Relaxed structures from a DFT study of interstitial Pd in TiO2 (I41/amd)

They can include metastable forms and reference structures, such as a clean host or a free molecule. Learned potentials proposed many of the starting structures, and made any amorphous part.

A periodic cell (O48PdTi24), relaxed in HSE06:
73
Lattice="0 0 9.58 -7.5551 7.5551 0 -9.4438 -1.8888 4.79" pbc="T T T"
Ti -3.779 2.845 1.178
Ti -7.533 6.671 1.198
O -5.661 2.787 1.617
O -9.445 6.964 1.661
O -3.768 2.836 3.156
O -7.547 2.86 3.16
O -7.545 6.542 3.156
O -11.334 6.561 3.161
Ti -5.67 -0.953 3.584
Ti -9.448 2.817 3.575
Ti -5.657 2.83 3.582
Ti -9.435 6.632 3.57
O -9.454 0.933 4.003
O -5.659 0.938 3.992
O -1.858 0.944 4.013
O -13.239 4.715 4.003
O -9.437 4.717 3.99
O -5.64 4.71 4.003
O -9.355 -0.923 5.54
O -9.461 2.823 5.547
O -5.677 -0.938 5.555
O -13.253 2.833 5.566
O -5.676 2.825 5.555
O -9.45 6.62 5.553
Ti -9.454 4.723 5.944
Ti -5.666 0.937 5.97
Ti -1.894 0.931 5.982
Ti -9.436 0.953 5.973
Ti -13.218 4.729 5.976
Ti -5.69 4.705 5.975
O -11.337 0.914 6.384
O -3.789 0.925 6.395
O -7.556 0.97 6.396
O -11.35 4.737 6.383
O -7.55 4.726 6.382
O -15.097 4.791 6.411
O -9.442 0.928 7.949
O -5.664 0.93 7.946
O -1.887 0.947 7.95
O -9.443 4.693 7.86
O -13.207 4.699 7.952
O -5.68 4.718 7.954
Ti -11.332 0.936 8.358
Ti -7.551 0.939 8.36
Ti -3.779 0.939 8.361
Ti -15.091 4.708 8.368
Ti -11.315 4.713 8.375
Ti -7.574 4.726 8.379
O -7.572 -0.964 8.783
O -11.294 2.818 8.798
O -7.579 2.819 8.799
O -3.757 2.838 8.783
O -11.296 6.608 8.79
O -7.596 6.609 8.788
O -11.444 0.922 10.337
O -7.473 0.917 10.329
O -3.865 0.963 10.324
O -15.095 4.721 10.355
O -11.521 4.726 10.364
O -7.352 4.728 10.368
Pd -9.431 4.689 10.59
Ti -7.555 -0.97 10.762
Ti -7.526 2.748 10.773
Ti -11.38 2.753 10.782
Ti -11.359 6.672 10.775
O -9.446 -0.907 11.172
O -5.676 -0.903 11.199
O -9.453 2.489 11.226
O -13.244 2.78 11.199
O -7.559 -0.972 12.738
O -11.34 2.876 12.738
Ti -9.441 -0.94 13.152
Ti -13.246 2.833 13.16

A periodic cell (O48PdTi24, charge +4), relaxed in DD-RSH-CAM:
73
Lattice="0 0 9.58 -7.5551 7.5551 0 -9.4438 -1.8888 4.79" pbc="T T T"
Ti -3.808 2.881 1.2
Ti -7.4 6.757 1.296
O -5.698 2.943 1.608
O -9.46 6.76 1.587
O -3.797 2.795 3.127
O -7.56 2.826 3.16
O -7.559 6.65 3.161
O -11.363 6.665 3.168
Ti -5.774 -0.914 3.639
Ti -9.417 2.831 3.577
Ti -5.67 2.828 3.578
Ti -9.488 6.638 3.64
O -5.714 0.947 4.013
O -1.895 0.945 4.013
O -9.458 0.957 4.016
O -13.182 4.734 4.014
O -9.434 4.735 4.016
O -5.635 4.73 4.011
O -9.353 -0.925 5.55
O -13.192 2.839 5.533
O -9.464 6.61 5.547
O -5.709 -0.939 5.552
O -9.448 2.846 5.551
O -5.628 2.842 5.55
Ti -13.207 4.733 5.909
Ti -9.409 4.708 5.924
Ti -5.569 4.703 5.925
Ti -9.441 0.996 6.017
Ti -5.673 0.963 5.985
Ti -1.927 0.96 5.986
O -11.336 0.925 6.402
O -7.546 0.996 6.436
O -3.783 0.963 6.403
O -15.083 4.659 6.39
O -11.339 4.696 6.401
O -7.536 4.679 6.393
O -1.908 0.999 7.947
O -5.604 4.764 7.941
O -5.646 0.847 7.956
O -9.45 0.976 7.951
O -9.437 4.585 7.975
O -13.26 4.797 7.965
Ti -7.369 4.579 8.249
Ti -11.345 0.906 8.336
Ti -11.5 4.588 8.265
Ti -7.535 0.908 8.365
Ti -3.784 1.043 8.354
Ti -15.135 4.725 8.443
O -7.595 -0.939 8.82
O -11.431 2.826 8.804
O -7.434 2.823 8.816
O -3.776 2.849 8.776
O -11.077 6.554 8.826
O -7.824 6.557 8.821
Pd -9.45 5.678 9.569
O -11.329 0.945 10.338
O -3.911 0.967 10.326
O -15.16 4.721 10.339
O -11.072 4.788 10.322
O -7.825 4.79 10.315
O -7.568 0.94 10.367
Ti -7.655 -0.956 10.775
Ti -11.29 2.742 10.77
Ti -7.559 2.746 10.789
Ti -3.973 -0.789 10.892
O -5.738 -0.974 11.202
O -9.478 -0.924 11.208
O -9.435 2.792 11.196
O -13.175 2.918 11.168
O -11.308 2.825 12.725
O -7.612 -1.017 12.764
Ti -9.498 -0.842 13.162
Ti -13.132 2.855 13.158

A periodic cell (O48PdTi24, charge +3, net moment 1 μB), relaxed in DD-RSH-CAM:
73
Lattice="0 0 9.58 -7.5551 7.5551 0 -9.4438 -1.8888 4.79" pbc="T T T"
Ti -3.751 2.82 1.194
Ti -7.527 6.646 1.239
O -9.412 6.633 1.635
O -5.64 2.874 1.689
O -3.684 2.869 3.193
O -11.261 6.58 3.174
O -7.512 6.613 3.18
O -7.52 2.877 3.344
Ti -9.559 2.987 3.609
Ti -5.481 2.97 3.609
Ti -13.041 6.448 3.609
Ti -9.372 6.657 3.608
Pd -7.525 0.939 3.744
O -9.472 0.941 3.88
O -5.576 0.938 3.88
O -1.826 0.963 4.035
O -13.162 4.664 4.035
O -9.438 4.769 4.037
O -5.589 4.762 4.032
O -9.478 -0.941 5.529
O -5.557 -0.95 5.533
O -9.497 2.83 5.534
O -5.574 2.819 5.533
O -13.204 2.814 5.578
O -9.408 6.621 5.579
O -7.525 0.938 5.96
Ti -5.597 0.919 5.996
Ti -9.46 0.963 5.99
Ti -1.859 0.951 5.988
Ti -13.179 4.692 6.02
Ti -9.427 4.745 6.022
Ti -5.635 4.681 6.028
O -11.301 0.926 6.428
O -3.749 0.954 6.428
O -11.303 4.722 6.436
O -7.533 4.673 6.439
O -15.072 4.774 6.44
O -9.299 0.944 7.891
O -5.751 0.931 7.894
O -1.921 0.899 7.982
O -13.188 4.702 7.972
O -9.417 4.722 7.972
O -5.649 4.701 7.969
Ti -3.792 0.916 8.398
Ti -11.256 0.964 8.4
Ti -15.058 4.734 8.376
Ti -11.304 4.717 8.396
Ti -7.55 4.701 8.374
Ti -7.527 0.941 8.601
O -11.256 2.824 8.818
O -3.772 2.805 8.824
O -11.338 6.61 8.818
O -7.571 6.561 8.822
O -7.509 -0.959 8.895
O -7.533 2.838 8.896
O -11.26 0.946 10.357
O -7.529 0.939 10.438
O -3.8 0.933 10.358
O -15.102 4.69 10.402
O -11.309 4.717 10.357
O -7.503 4.745 10.401
Ti -7.518 -1.069 10.804
Ti -11.316 2.836 10.774
Ti -7.532 2.949 10.805
Ti -11.288 6.6 10.772
O -13.194 2.808 11.214
O -9.408 -0.992 11.266
O -5.658 -1.013 11.26
O -9.393 2.899 11.257
O -11.342 2.85 12.752
O -7.531 -1 12.923
Ti -9.564 -1.093 13.184
Ti -13.233 2.779 13.183

A periodic cell (O48PdTi24, charge +2), relaxed in DD-RSH-CAM:
73
Lattice="0 0 9.58 -7.5551 7.5551 0 -9.4438 -1.8888 4.79" pbc="T T T"
Ti -3.746 2.87 1.195
Ti -7.446 6.724 1.196
O -9.445 6.685 1.487
O -5.636 2.8 1.63
O -7.573 2.801 3.134
O -11.317 6.638 3.134
O -7.572 6.627 3.132
O -3.772 2.852 3.165
Ti -5.679 -0.939 3.604
Ti -9.445 2.806 3.615
Ti -5.656 2.828 3.603
Ti -9.449 6.63 3.618
O -9.457 0.945 4.003
O -5.663 0.945 4.017
O -1.874 0.946 4.007
O -13.194 4.726 4.022
O -9.439 4.724 4.027
O -5.687 4.72 4.021
O -9.448 2.834 5.537
O -9.456 6.612 5.537
O -9.393 -0.909 5.552
O -5.667 -0.939 5.556
O -13.232 2.843 5.558
O -5.68 2.832 5.555
Ti -5.667 0.945 5.984
Ti -1.905 0.929 5.992
Ti -9.428 0.962 5.996
Ti -13.204 4.741 5.973
Ti -9.446 4.721 5.987
Ti -5.686 4.704 5.97
O -11.327 0.941 6.41
O -3.783 0.944 6.413
O -7.554 0.961 6.412
O -11.336 4.732 6.43
O -7.555 4.725 6.43
O -15.078 4.773 6.418
O -5.668 0.941 7.949
O -1.893 0.917 7.947
O -9.442 0.963 7.947
O -9.445 4.716 7.937
O -13.223 4.71 7.965
O -5.667 4.731 7.965
Ti -11.332 0.939 8.363
Ti -7.55 0.934 8.363
Ti -3.78 0.96 8.36
Ti -15.108 4.721 8.394
Ti -11.361 4.725 8.355
Ti -7.53 4.721 8.354
O -7.571 -0.95 8.802
O -11.347 2.848 8.834
O -3.755 2.841 8.801
O -7.524 2.85 8.832
O -11.36 6.596 8.833
O -7.543 6.598 8.835
O -11.389 0.913 10.342
O -7.522 0.914 10.338
O -3.819 0.979 10.339
O -15.112 4.716 10.348
O -11.408 4.722 10.474
O -7.484 4.726 10.477
Ti -7.588 -0.978 10.772
Ti -11.447 2.724 10.772
Ti -7.438 2.714 10.774
Pd -9.446 4.724 10.771
Ti -11.452 6.736 10.771
O -9.447 2.763 11.067
O -9.455 -0.931 11.199
O -5.7 -0.902 11.209
O -13.258 2.79 11.206
O -7.563 -0.969 12.744
O -11.318 2.818 12.71
Ti -9.447 -0.941 13.152
Ti -13.228 2.837 13.184

A periodic cell (O48PdTi24, charge +1, net moment 1 μB), relaxed in DD-RSH-CAM:
73
Lattice="0 0 9.58 -7.5551 7.5551 0 -9.4438 -1.8888 4.79" pbc="T T T"
Ti -3.757 2.851 1.182
Ti -7.468 6.696 1.185
O -5.642 2.778 1.624
O -9.443 6.802 1.577
O -7.557 2.833 3.134
O -11.331 6.594 3.133
O -7.554 6.582 3.132
O -3.769 2.842 3.152
Ti -5.679 -0.948 3.59
Ti -9.445 2.812 3.579
Ti -5.656 2.825 3.588
Ti -9.444 6.624 3.58
O -9.455 0.943 3.997
O -5.662 0.939 4.005
O -1.871 0.935 3.999
O -13.217 4.718 4.011
O -9.438 4.716 4.021
O -5.664 4.714 4.011
O -9.376 -0.918 5.533
O -5.664 -0.943 5.543
O -9.449 2.825 5.535
O -5.683 2.824 5.545
O -9.453 6.61 5.536
O -13.241 2.834 5.553
Ti -5.666 0.938 5.972
Ti -1.902 0.921 5.977
Ti -9.429 0.96 5.978
Ti -13.203 4.73 5.967
Ti -9.446 4.717 5.973
Ti -5.689 4.7 5.967
O -11.329 0.927 6.393
O -3.785 0.934 6.401
O -7.552 0.957 6.401
O -11.339 4.727 6.409
O -7.553 4.721 6.409
O -15.082 4.791 6.412
O -9.441 0.936 7.934
O -5.666 0.934 7.939
O -1.892 0.933 7.934
O -13.218 4.699 7.945
O -9.444 4.709 7.921
O -5.671 4.725 7.947
Ti -11.33 0.93 8.354
Ti -7.553 0.932 8.355
Ti -3.779 0.948 8.355
Ti -15.102 4.713 8.38
Ti -11.351 4.714 8.365
Ti -7.539 4.722 8.366
O -7.57 -0.959 8.794
O -11.308 2.826 8.811
O -7.561 2.829 8.811
O -3.756 2.837 8.794
O -11.321 6.603 8.811
O -7.577 6.606 8.813
O -11.41 0.911 10.323
O -7.504 0.915 10.322
O -3.837 0.965 10.322
O -15.101 4.713 10.342
O -11.53 4.715 10.368
O -7.365 4.721 10.372
Ti -7.578 -0.973 10.76
Ti -11.424 2.74 10.762
Ti -7.469 2.737 10.762
Pd -9.447 4.72 10.757
Ti -11.425 6.697 10.763
O -9.45 -0.927 11.183
O -5.694 -0.891 11.204
O -9.448 2.637 11.153
O -13.254 2.763 11.202
O -7.565 -0.973 12.733
O -11.334 2.848 12.71
Ti -9.447 -0.938 13.146
Ti -13.233 2.83 13.169

A periodic cell (O48PdTi24), relaxed in DD-RSH-CAM:
73
Lattice="0 0 9.58 -7.5551 7.5551 0 -9.4438 -1.8888 4.79" pbc="T T T"
Ti -3.777 2.844 1.18
Ti -7.521 6.671 1.197
O -5.656 2.785 1.626
O -9.444 6.929 1.668
O -3.772 2.836 3.149
O -11.338 6.569 3.149
O -7.547 6.555 3.146
O -7.549 2.858 3.151
Ti -5.673 -0.951 3.582
Ti -9.449 2.814 3.577
Ti -5.662 2.832 3.583
Ti -9.438 6.631 3.574
O -9.454 0.933 4.016
O -5.662 0.94 4.003
O -1.868 0.945 4.019
O -13.236 4.719 4.012
O -9.44 4.718 4.001
O -5.647 4.715 4.013
O -9.372 -0.927 5.533
O -5.669 -0.941 5.544
O -9.452 2.822 5.542
O -5.677 2.823 5.546
O -9.451 6.615 5.547
O -13.247 2.832 5.557
Ti -9.45 4.72 5.95
Ti -5.665 0.937 5.97
Ti -1.895 0.926 5.979
Ti -9.435 0.952 5.976
Ti -13.212 4.728 5.976
Ti -5.687 4.703 5.976
O -11.335 0.924 6.394
O -3.787 0.929 6.402
O -7.553 0.959 6.403
O -11.345 4.729 6.393
O -7.547 4.723 6.392
O -15.092 4.787 6.421
O -9.445 0.928 7.941
O -5.668 0.934 7.937
O -1.891 0.947 7.939
O -13.213 4.703 7.943
O -9.444 4.706 7.866
O -5.675 4.72 7.944
Ti -11.335 0.938 8.357
Ti -7.554 0.94 8.359
Ti -3.782 0.941 8.36
Ti -15.095 4.714 8.371
Ti -11.325 4.715 8.372
Ti -7.564 4.727 8.375
O -7.568 -0.96 8.793
O -11.299 2.82 8.805
O -7.577 2.82 8.806
O -3.762 2.839 8.795
O -11.302 6.612 8.799
O -7.59 6.613 8.797
O -11.422 0.92 10.328
O -7.491 0.917 10.321
O -3.847 0.961 10.317
O -15.096 4.717 10.347
O -11.536 4.723 10.341
O -7.338 4.728 10.343
Pd -9.43 4.696 10.587
Ti -7.558 -0.971 10.76
Ti -11.378 2.753 10.781
Ti -7.522 2.751 10.773
Ti -11.369 6.67 10.773
O -9.447 -0.924 11.182
O -5.68 -0.902 11.206
O -9.449 2.504 11.243
O -13.241 2.776 11.21
O -7.563 -0.966 12.728
O -11.342 2.871 12.729
Ti -9.444 -0.941 13.151
Ti -13.241 2.833 13.163

A periodic cell (O48PdTi24, charge +3, net moment 1 μB), relaxed in HSE06:
73
Lattice="0 0 9.58 -7.5551 7.5551 0 -9.4438 -1.8888 4.79" pbc="T T T"
Ti -3.764 2.891 1.188
Ti -7.436 6.755 1.186
O -9.469 6.679 1.435
O -5.655 2.82 1.608
O -7.605 2.77 3.123
O -11.343 6.675 3.119
O -7.59 6.65 3.113
O -3.805 2.86 3.168
Ti -5.71 -0.934 3.597
Ti -9.466 2.715 3.564
Ti -5.684 2.829 3.595
Ti -9.483 6.737 3.565
O -9.469 4.726 3.921
O -9.502 0.919 3.958
O -5.688 0.949 4.004
O -1.891 0.979 3.957
O -13.19 4.735 4.003
O -5.745 4.719 4.003
O -9.466 2.827 5.484
O -9.492 6.626 5.486
O -9.429 -0.895 5.558
O -5.656 -0.943 5.562
O -5.752 2.842 5.562
O -13.225 2.863 5.554
Ti -9.472 4.725 5.764
Ti -5.695 0.95 5.974
Ti -1.942 0.931 5.995
Ti -9.448 0.966 5.997
Ti -5.747 4.701 5.971
Ti -13.203 4.751 5.973
O -7.581 0.943 6.389
O -11.348 0.966 6.393
O -3.812 0.97 6.389
O -15.075 4.768 6.377
O -11.249 4.735 6.469
O -7.699 4.724 6.473
O -5.695 0.943 7.943
O -1.928 0.882 7.94
O -9.465 1 7.942
O -13.252 4.708 7.952
O -5.695 4.744 7.953
Ti -7.572 0.919 8.349
Ti -11.362 0.99 8.343
Ti -3.819 0.976 8.351
Ti -15.142 4.712 8.38
O -9.473 4.729 8.41
Ti -7.536 4.7 8.38
Ti -11.403 4.751 8.374
O -7.593 -0.957 8.781
O -11.421 2.848 8.827
O -7.501 2.833 8.825
O -3.791 2.854 8.782
O -11.442 6.62 8.826
O -7.523 6.606 8.832
O -11.41 0.905 10.347
O -7.563 0.895 10.344
O -3.838 1.006 10.345
O -15.179 4.702 10.344
O -11.436 4.73 10.5
O -7.514 4.724 10.501
Pd -9.474 4.728 10.632
Ti -7.63 -0.994 10.763
Ti -3.958 -0.781 10.76
Ti -11.517 2.7 10.76
Ti -7.441 2.679 10.761
O -9.479 2.778 11.015
O -9.488 -0.944 11.182
O -5.741 -0.915 11.186
O -13.318 2.799 11.166
O -7.586 -0.969 12.746
O -11.358 2.799 12.689
Ti -9.473 -0.984 13.132
Ti -13.245 2.849 13.175

A periodic cell (O48PdTi24, charge +3, net moment 1 μB), relaxed in DD-RSH-CAM:
73
Lattice="0 0 9.58 -7.5551 7.5551 0 -9.4438 -1.8888 4.79" pbc="T T T"
Ti -3.763 2.858 1.227
Ti -7.483 6.585 1.203
O -5.637 2.833 1.646
O -11.186 6.609 3.101
O -7.643 6.597 3.101
O -7.52 2.817 3.179
O -3.751 2.828 3.178
Ti -5.591 -0.924 3.611
Ti -9.389 2.843 3.588
Ti -5.638 2.826 3.605
Ti -9.416 6.605 3.815
O -5.586 0.935 4.031
O -9.371 0.982 4.031
O -13.154 4.74 4.036
O -5.674 4.72 4.03
O -1.866 0.948 4.106
O -9.4 4.705 4.105
O -9.356 -0.958 5.533
O -5.587 -0.941 5.569
O -13.185 2.847 5.576
O -9.438 2.796 5.613
O -5.641 2.83 5.564
O -9.419 6.608 5.65
Ti -9.414 0.902 6.028
Ti -5.652 0.95 5.986
Ti -1.864 1.071 6.014
Ti -9.406 4.59 6.013
Ti -13.195 4.729 5.988
Ti -5.619 4.713 5.985
O -11.313 0.89 6.441
O -7.53 0.917 6.428
O -15.082 4.733 6.431
O -3.727 1.005 6.465
O -11.3 4.678 6.477
O -7.544 4.658 6.466
O -9.423 0.918 7.969
O -5.674 0.956 7.962
O -13.252 4.682 7.984
O -5.597 4.695 7.964
O -1.856 0.99 8.13
O -9.419 4.664 8.129
Ti -11.326 0.924 8.377
Ti -7.563 0.893 8.398
Ti -3.895 1.102 8.399
Ti -11.451 4.575 8.398
Ti -7.376 4.556 8.398
Ti -15.123 4.692 8.397
Pd -9.412 6.604 8.528
O -11.361 6.61 8.673
O -7.465 6.602 8.673
O -7.553 -0.972 8.828
O -11.344 2.785 8.817
O -7.498 2.777 8.824
O -3.768 2.881 8.823
O -3.826 0.943 10.326
O -11.363 4.726 10.324
O -7.45 4.715 10.325
O -7.537 0.921 10.371
O -11.281 0.973 10.4
O -15.139 4.711 10.356
O -9.414 6.606 10.742
Ti -7.528 -0.958 10.779
Ti -7.513 2.8 10.807
Ti -11.306 2.869 10.816
Ti -11.351 6.629 10.781
O -5.636 -0.965 11.223
O -13.188 2.858 11.214
O -9.406 2.888 11.233
O -9.418 -0.907 11.266
O -7.461 -0.915 12.778
O -11.29 2.842 12.757
Ti -9.26 -0.809 13.186
Ti -13.151 2.878 13.185

A periodic cell (O48PdTi24, charge +3, atomic moments summing to 0.9 μB), relaxed in r2SCAN:
73
Lattice="0 0 9.58 -7.5551 7.5551 0 -9.4438 -1.8888 4.79" pbc="T T T"
Ti -3.729 2.909 1.211
Ti -7.435 6.786 1.215
O -9.456 6.732 1.465
O -5.613 2.838 1.619
O -7.551 2.784 3.163
O -3.761 2.875 3.205
O -11.344 6.72 3.161
O -7.574 6.693 3.159
Ti -5.699 -0.906 3.622
Ti -9.418 2.813 3.594
Ti -5.639 2.847 3.619
O -9.454 4.751 3.582
Ti -9.475 6.681 3.601
O -9.475 0.969 4.007
O -5.665 0.971 4.019
O -1.865 0.978 4.012
O -5.728 4.739 4.018
O -13.147 4.761 4.023
O -9.446 2.97 5.514
O -9.459 6.534 5.517
O -5.698 -0.909 5.598
O -9.407 -0.847 5.612
O -13.222 2.88 5.595
O -5.662 2.861 5.596
Ti -1.919 0.922 6.003
Ti -9.427 1.028 6
Ti -5.675 0.973 5.999
Ti -5.688 4.732 5.978
Ti -13.209 4.775 5.982
Ti -9.448 4.751 6.205
O -3.783 0.931 6.403
O -11.312 1.013 6.411
O -7.565 1.039 6.4
O -15.073 4.792 6.41
O -7.552 4.744 6.476
O -11.347 4.771 6.475
O -1.902 0.904 7.984
O -9.436 1.034 7.981
O -5.669 0.966 7.982
O -13.255 4.725 8.028
O -5.637 4.783 8.025
O -9.445 4.745 8.076
Ti -11.318 0.977 8.387
Ti -7.548 0.963 8.38
Ti -3.786 0.988 8.382
Ti -15.155 4.747 8.419
Ti -7.443 4.744 8.415
Ti -11.446 4.762 8.414
O -7.585 -0.917 8.793
O -7.494 2.88 8.842
O -3.752 2.866 8.795
O -11.392 6.624 8.844
O -11.358 2.87 8.85
O -7.537 6.633 8.854
O -11.38 0.909 10.399
O -7.545 0.928 10.375
O -3.804 1.022 10.38
O -15.133 4.737 10.382
O -11.419 4.748 10.545
O -7.48 4.754 10.547
Ti -7.615 -0.96 10.786
Ti -3.934 -0.771 10.796
Ti -11.468 2.725 10.789
Ti -7.408 2.724 10.797
Pd -9.452 4.756 10.909
O -9.443 2.772 11.043
O -9.478 -0.939 11.201
O -5.733 -0.886 11.199
O -13.271 2.823 11.199
O -11.321 2.804 12.735
O -7.577 -0.937 12.783
Ti -9.461 -0.925 13.175
Ti -13.18 2.867 13.211
